Relaxed structures: InAs

In InAs, one In atom in 18 was replaced by Nb or Ir. All runs used one cell of 36 atoms, in which the atoms and the lattice relaxed.

InAs (P63mc), relaxed in r2SCAN+D3(BJ):
{"group": "P6_3mc", "cell": {"a": 4.289, "c": 7.046}, "sites": [["As", "2b", "1/3", "2/3", 0.1251], ["In", "2b", "1/3", "2/3", 0.4995]]}

InAs (P63mc), relaxed in PBE0-1/3:
{"group": "P6_3mc", "cell": {"a": 4.291, "c": 7.045}, "sites": [["As", "2b", "1/3", "2/3", 0.375], ["In", "2b", "1/3", "2/3", 0.0004]]}

Nb substituting for In in InAs (P63mc), 1 in 18, spin-polarized, relaxed in r2SCAN:
{"group": "R3m", "cell": {"a": 12.933, "c": 21.242}, "sites": [["As", "3a", 0, 0, 0.0141], ["As", "3a", 0, 0, 0.3476], ["As", "3a", 0, 0, 0.675], ["As", "9b", 0.2165, 0.1083, 0.5154], ["As", "9b", 0.2215, 0.1107, 0.8466], ["As", "9b", 0.2218, 0.1109, 0.1805], ["As", "18c", 0.0001, 0.3335, 0.6808], ["In", "3a", 0, 0, 0.2231], ["In", "3a", 0, 0, 0.8896], ["In", "9b", 0.2212, 0.1106, 0.7216], ["In", "9b", 0.2221, 0.1111, 0.3897], ["In", "9b", 0.2222, 0.1111, 0.0557], ["In", "18c", 0, 0.3327, 0.8892], ["Nb", "3a", 0, 0, 0.5541]]}

Nb substituting for In in InAs (P63mc), 1 in 18, spin-polarized, relaxed in PBEsol:
{"group": "R3m", "cell": {"a": 12.882, "c": 21.141}, "sites": [["As", "3a", 0, 0, 0.0143], ["As", "3a", 0, 0, 0.3479], ["As", "3a", 0, 0, 0.6734], ["As", "9b", 0.2149, 0.1075, 0.516], ["As", "9b", 0.2212, 0.1106, 0.8464], ["As", "9b", 0.2217, 0.1108, 0.1806], ["As", "18c", 0.0001, 0.3336, 0.6809], ["In", "3a", 0, 0, 0.2233], ["In", "3a", 0, 0, 0.8898], ["In", "9b", 0.2208, 0.1104, 0.7213], ["In", "9b", 0.222, 0.111, 0.39], ["In", "9b", 0.2222, 0.4444, 0.7224], ["In", "18c", 0.0009, 0.3341, 0.5559], ["Nb", "3a", 0, 0, 0.5536]]}

Nb substituting for In in InAs (P63mc), 1 in 18, spin-polarized, relaxed in r2SCAN+D3(BJ):
{"group": "R3m", "cell": {"a": 12.87, "c": 21.14}, "sites": [["As", "3a", 0, 0, 0.0141], ["As", "3a", 0, 0, 0.3477], ["As", "3a", 0, 0, 0.6751], ["As", "9b", 0.2168, 0.1084, 0.5154], ["As", "9b", 0.2215, 0.1108, 0.8465], ["As", "9b", 0.2217, 0.1109, 0.1805], ["As", "18c", 0, 0.3335, 0.6808], ["In", "3a", 0, 0, 0.2232], ["In", "3a", 0, 0, 0.8895], ["In", "9b", 0.2212, 0.1106, 0.7216], ["In", "9b", 0.2222, 0.1111, 0.3898], ["In", "9b", 0.2222, 0.1111, 0.0557], ["In", "18c", 0.0001, 0.3327, 0.8892], ["Nb", "3a", 0, 0, 0.554]]}

Nb substituting for In in InAs (P63mc), 1 in 18, spin-polarized, relaxed in PBE0-1/3:
{"group": "R3m", "cell": {"a": 12.86, "c": 21.099}, "sites": [["As", "3a", 0, 0, 0.0141], ["As", "3a", 0, 0, 0.3476], ["As", "3a", 0, 0, 0.6775], ["As", "9b", 0.2194, 0.1097, 0.5146], ["As", "9b", 0.222, 0.111, 0.8473], ["As", "9b", 0.2222, 0.1111, 0.1806], ["As", "18c", 0, 0.3335, 0.014], ["In", "3a", 0, 0, 0.2227], ["In", "3a", 0, 0, 0.8892], ["In", "9b", 0.2207, 0.1103, 0.7222], ["In", "9b", 0.222, 0.4439, 0.0562], ["In", "9b", 0.2221, 0.4442, 0.7223], ["In", "18c", 0.0003, 0.3334, 0.2223], ["Nb", "3a", 0, 0, 0.5541]]}

Nb substituting for In in InAs (P63mc), 1 in 18, spin-polarized, relaxed in HSE06:
{"group": "R3m", "cell": {"a": 12.914, "c": 21.182}, "sites": [["As", "3a", 0, 0, 0.0142], ["As", "3a", 0, 0, 0.3476], ["As", "3a", 0, 0, 0.677], ["As", "9b", 0.2184, 0.1092, 0.5149], ["As", "9b", 0.2219, 0.1109, 0.8472], ["As", "9b", 0.2222, 0.1111, 0.1806], ["As", "18c", 0.0001, 0.3336, 0.014], ["In", "3a", 0, 0, 0.2226], ["In", "3a", 0, 0, 0.8892], ["In", "9b", 0.2204, 0.1102, 0.7221], ["In", "9b", 0.222, 0.444, 0.0564], ["In", "9b", 0.222, 0.4441, 0.7222], ["In", "18c", 0.0004, 0.3336, 0.2222], ["Nb", "3a", 0, 0, 0.5541]]}

Ir substituting for In in InAs (P63mc), 1 in 18, relaxed in r2SCAN:
{"group": "R3m", "cell": {"a": 12.896, "c": 21.157}, "sites": [["As", "3a", 0, 0, 0.0141], ["As", "3a", 0, 0, 0.3473], ["As", "3a", 0, 0, 0.6656], ["As", "9b", 0.2037, 0.1018, 0.5191], ["As", "9b", 0.2208, 0.1104, 0.8451], ["As", "9b", 0.2221, 0.111, 0.181], ["As", "18c", 0.001, 0.3334, 0.0146], ["In", "3a", 0, 0, 0.2225], ["In", "3a", 0, 0, 0.8898], ["In", "9b", 0.2189, 0.1094, 0.7193], ["In", "9b", 0.2196, 0.1098, 0.3919], ["In", "9b", 0.2222, 0.4444, 0.7228], ["In", "18c", 0.0007, 0.3353, 0.2226], ["Ir", "3a", 0, 0, 0.5523]]}

Ir substituting for In in InAs (P63mc), 1 in 18, relaxed in PBEsol:
{"group": "R3m", "cell": {"a": 12.847, "c": 21.066}, "sites": [["As", "3a", 0, 0, 0.0143], ["As", "3a", 0, 0, 0.3476], ["As", "3a", 0, 0, 0.665], ["As", "9b", 0.2034, 0.1017, 0.5192], ["As", "9b", 0.2209, 0.1104, 0.8451], ["As", "9b", 0.2219, 0.111, 0.181], ["As", "18c", 0.001, 0.3335, 0.0146], ["In", "3a", 0, 0, 0.2227], ["In", "3a", 0, 0, 0.8899], ["In", "9b", 0.2183, 0.1091, 0.7192], ["In", "9b", 0.2199, 0.1099, 0.3921], ["In", "9b", 0.2221, 0.4443, 0.7227], ["In", "18c", 0.0007, 0.3352, 0.2225], ["Ir", "3a", 0, 0, 0.5519]]}

Ir substituting for In in InAs (P63mc), 1 in 18, relaxed in r2SCAN+D3(BJ):
{"group": "R3m", "cell": {"a": 12.831, "c": 21.057}, "sites": [["As", "3a", 0, 0, 0.0141], ["As", "3a", 0, 0, 0.3474], ["As", "3a", 0, 0, 0.6656], ["As", "9b", 0.2044, 0.1022, 0.519], ["As", "9b", 0.2209, 0.1104, 0.8451], ["As", "9b", 0.222, 0.111, 0.1809], ["As", "18c", 0.0011, 0.3335, 0.0146], ["In", "3a", 0, 0, 0.2227], ["In", "3a", 0, 0, 0.8898], ["In", "9b", 0.2187, 0.1093, 0.7193], ["In", "9b", 0.2198, 0.1099, 0.392], ["In", "9b", 0.2222, 0.4444, 0.7227], ["In", "18c", 0.0006, 0.3352, 0.2226], ["Ir", "3a", 0, 0, 0.5521]]}

Ir substituting for In in InAs (P63mc), 1 in 18, relaxed in HSE06:
{"group": "R3m", "cell": {"a": 12.913, "c": 21.042}, "sites": [["As", "3a", 0, 0, 0.0137], ["As", "3a", 0, 0, 0.348], ["As", "3a", 0, 0, 0.6645], ["As", "9b", 0.2055, 0.1027, 0.5213], ["As", "9b", 0.221, 0.1105, 0.8445], ["As", "9b", 0.2215, 0.1107, 0.181], ["As", "18c", 0.0023, 0.3334, 0.0148], ["In", "3a", 0, 0, 0.2227], ["In", "3a", 0, 0, 0.8886], ["In", "9b", 0.2193, 0.1096, 0.3934], ["In", "9b", 0.2197, 0.1098, 0.7178], ["In", "9b", 0.2219, 0.111, 0.0558], ["In", "18c", 0.0012, 0.3336, 0.5555], ["Ir", "3a", 0, 0, 0.5515]]}
